Relaxed structures: SiGa

The crystal structure of SiGa was changed from I-4m2 to CsCl type, NiAs type, zinc blende or rocksalt. The composition was held, and the atoms and the lattice relaxed within each structure's symmetry.

SiGa (I-4m2), unstable to distortion according to a learned potential, relaxed in LDA (Quantum ESPRESSO):
{"group": "I-4m2", "cell": {"a": 4.921, "c": 2.663}, "sites": [["Ga", "2c", 0, 0.5, 0.25], ["Si", "2a", 0, 0, 0]]}

SiGa (Pm-3m), unstable to distortion according to a learned potential, relaxed in LDA (Quantum ESPRESSO):
{"group": "Pm-3m", "cell": {"a": 3.166}, "sites": [["Ga", "1a", 0, 0, 0], ["Si", "1b", 0.5, 0.5, 0.5]]}

SiGa (P63/mmc), unstable to distortion according to a learned potential, relaxed in LDA (Quantum ESPRESSO):
{"group": "P6_3/mmc", "cell": {"a": 3.784, "c": 5.554}, "sites": [["Ga", "2a", 0, 0, 0], ["Si", "2c", "1/3", "2/3", 0.25]]}

SiGa (F-43m), unstable to distortion according to a learned potential, relaxed in LDA (Quantum ESPRESSO):
{"group": "F-43m", "cell": {"a": 5.526}, "sites": [["Ga", "4a", 0, 0, 0], ["Si", "4d", 0.25, 0.25, 0.75]]}

SiGa (Fm-3m), unstable to distortion according to a learned potential, relaxed in LDA (Quantum ESPRESSO):
{"group": "Fm-3m", "cell": {"a": 5.117}, "sites": [["Ga", "4a", 0, 0, 0], ["Si", "4b", 0, 0, 0.5]]}
